Relaxed structures: Y2IrAuC

In Y2IrAuC, every Au atom was replaced by Cu, Pd or Ag. Each began in the structure of Y2IrAuC, and the atoms and the lattice relaxed within its symmetry.

Y2IrAuC (P4/mmm), relaxed in LDA (VASP):
{"group": "P4/mmm", "cell": {"a": 4.902, "c": 3.817}, "sites": [["Au", "1c", 0.5, 0.5, 0], ["C", "1b", 0, 0, 0.5], ["Ir", "1a", 0, 0, 0], ["Y", "2e", 0, 0.5, 0.5]]}

Y2IrAuC (P4/mmm), relaxed in MS0 (VASP):
{"group": "P4/mmm", "cell": {"a": 5.0, "c": 3.825}, "sites": [["Au", "1c", 0.5, 0.5, 0], ["C", "1b", 0, 0, 0.5], ["Ir", "1a", 0, 0, 0], ["Y", "2e", 0, 0.5, 0.5]]}

Y2IrCuC (P4/mmm), unstable to distortion according to a learned potential, relaxed in PBEsol (our DFT code):
{"group": "P4/mmm", "cell": {"a": 4.895, "c": 3.811}, "sites": [["C", "1b", 0, 0, 0.5], ["Cu", "1c", 0.5, 0.5, 0], ["Ir", "1a", 0, 0, 0], ["Y", "2e", 0, 0.5, 0.5]]}

Y2IrCuC (P4/mmm), unstable to distortion according to a learned potential, relaxed in LDA (VASP):
{"group": "P4/mmm", "cell": {"a": 4.85, "c": 3.804}, "sites": [["C", "1b", 0, 0, 0.5], ["Cu", "1c", 0.5, 0.5, 0], ["Ir", "1a", 0, 0, 0], ["Y", "2e", 0, 0.5, 0.5]]}

Y2IrCuC (P4/mmm), unstable to distortion according to a learned potential, relaxed in MS0 (VASP):
{"group": "P4/mmm", "cell": {"a": 4.949, "c": 3.814}, "sites": [["C", "1b", 0, 0, 0.5], ["Cu", "1c", 0.5, 0.5, 0], ["Ir", "1a", 0, 0, 0], ["Y", "2e", 0, 0.5, 0.5]]}

Y2IrCuC (P4/mmm), unstable to distortion according to a learned potential, relaxed in r2SCAN+SOC (our DFT code):
{"group": "P4/mmm", "cell": {"a": 4.956, "c": 3.817}, "sites": [["C", "1b", 0, 0, 0.5], ["Cu", "1c", 0.5, 0.5, 0], ["Ir", "1a", 0, 0, 0], ["Y", "2e", 0, 0.5, 0.5]]}

Y2IrCuC (P4/mmm), unstable to distortion according to a learned potential, relaxed in HSE06 (our DFT code):
{"group": "P4/mmm", "cell": {"a": 4.957, "c": 3.814}, "sites": [["C", "1b", 0, 0, 0.5], ["Cu", "1c", 0.5, 0.5, 0], ["Ir", "1a", 0, 0, 0], ["Y", "2e", 0, 0.5, 0.5]]}

Y2IrPdC (P4/mmm), relaxed in LDA (VASP):
{"group": "P4/mmm", "cell": {"a": 4.865, "c": 3.799}, "sites": [["C", "1b", 0, 0, 0.5], ["Ir", "1a", 0, 0, 0], ["Pd", "1c", 0.5, 0.5, 0], ["Y", "2e", 0, 0.5, 0.5]]}

Y2IrPdC (P4/mmm), relaxed in MS0 (VASP):
{"group": "P4/mmm", "cell": {"a": 4.967, "c": 3.81}, "sites": [["C", "1b", 0, 0, 0.5], ["Ir", "1a", 0, 0, 0], ["Pd", "1c", 0.5, 0.5, 0], ["Y", "2e", 0, 0.5, 0.5]]}

Y2IrPdC (P4/mmm), relaxed in HSE06 (our DFT code):
{"group": "P4/mmm", "cell": {"a": 4.985, "c": 3.791}, "sites": [["C", "1b", 0, 0, 0.5], ["Ir", "1a", 0, 0, 0], ["Pd", "1c", 0.5, 0.5, 0], ["Y", "2e", 0, 0.5, 0.5]]}

Y2IrAgC (P4/mmm), relaxed in PBEsol (our DFT code):
{"group": "P4/mmm", "cell": {"a": 4.954, "c": 3.836}, "sites": [["Ag", "1c", 0.5, 0.5, 0], ["C", "1b", 0, 0, 0.5], ["Ir", "1a", 0, 0, 0], ["Y", "2e", 0, 0.5, 0.5]]}

Y2IrAgC (P4/mmm), relaxed in LDA (VASP):
{"group": "P4/mmm", "cell": {"a": 4.905, "c": 3.828}, "sites": [["Ag", "1c", 0.5, 0.5, 0], ["C", "1b", 0, 0, 0.5], ["Ir", "1a", 0, 0, 0], ["Y", "2e", 0, 0.5, 0.5]]}

Y2IrAgC (P4/mmm), relaxed in MS0 (VASP):
{"group": "P4/mmm", "cell": {"a": 5.015, "c": 3.838}, "sites": [["Ag", "1c", 0.5, 0.5, 0], ["C", "1b", 0, 0, 0.5], ["Ir", "1a", 0, 0, 0], ["Y", "2e", 0, 0.5, 0.5]]}

Y2IrAgC (P4/mmm), relaxed in r2SCAN+SOC (our DFT code):
{"group": "P4/mmm", "cell": {"a": 5.019, "c": 3.842}, "sites": [["Ag", "1c", 0.5, 0.5, 0], ["C", "1b", 0, 0, 0.5], ["Ir", "1a", 0, 0, 0], ["Y", "2e", 0, 0.5, 0.5]]}

Y2IrAgC (P4/mmm), relaxed in HSE06 (our DFT code):
{"group": "P4/mmm", "cell": {"a": 5.016, "c": 3.838}, "sites": [["Ag", "1c", 0.5, 0.5, 0], ["C", "1b", 0, 0, 0.5], ["Ir", "1a", 0, 0, 0], ["Y", "2e", 0, 0.5, 0.5]]}

Y2IrCuC (P4/mmm), held on the lattice of Y2IrAuC, relaxed in r2SCAN (our DFT code):
{"group": "P4/mmm", "cell": {"a": 5.009, "c": 3.833}, "sites": [["C", "1b", 0, 0, 0.5], ["Cu", "1c", 0.5, 0.5, 0], ["Ir", "1a", 0, 0, 0], ["Y", "2e", 0, 0.5, 0.5]]}

Y2IrCuC (P4/mmm), held on the lattice of Y2IrAuC, relaxed in PBEsol (our DFT code):
{"group": "P4/mmm", "cell": {"a": 4.946, "c": 3.825}, "sites": [["C", "1b", 0, 0, 0.5], ["Cu", "1c", 0.5, 0.5, 0], ["Ir", "1a", 0, 0, 0], ["Y", "2e", 0, 0.5, 0.5]]}

Y2IrCuC (P4/mmm), held on the lattice of Y2IrAuC, relaxed in LDA (VASP):
{"group": "P4/mmm", "cell": {"a": 4.902, "c": 3.817}, "sites": [["C", "1b", 0, 0, 0.5], ["Cu", "1c", 0.5, 0.5, 0], ["Ir", "1a", 0, 0, 0], ["Y", "2e", 0, 0.5, 0.5]]}

Y2IrCuC (P4/mmm), held on the lattice of Y2IrAuC, relaxed in MS0 (VASP):
{"group": "P4/mmm", "cell": {"a": 5.0, "c": 3.825}, "sites": [["C", "1b", 0, 0, 0.5], ["Cu", "1c", 0.5, 0.5, 0], ["Ir", "1a", 0, 0, 0], ["Y", "2e", 0, 0.5, 0.5]]}

Y2IrCuC (P4/mmm), held on the lattice of Y2IrAuC, relaxed in r2SCAN+SOC (our DFT code):
{"group": "P4/mmm", "cell": {"a": 5.006, "c": 3.829}, "sites": [["C", "1b", 0, 0, 0.5], ["Cu", "1c", 0.5, 0.5, 0], ["Ir", "1a", 0, 0, 0], ["Y", "2e", 0, 0.5, 0.5]]}

Y2IrCuC (P4/mmm), held on the lattice of Y2IrAuC, relaxed in HSE06 (our DFT code):
{"group": "P4/mmm", "cell": {"a": 5.01, "c": 3.821}, "sites": [["C", "1b", 0, 0, 0.5], ["Cu", "1c", 0.5, 0.5, 0], ["Ir", "1a", 0, 0, 0], ["Y", "2e", 0, 0.5, 0.5]]}
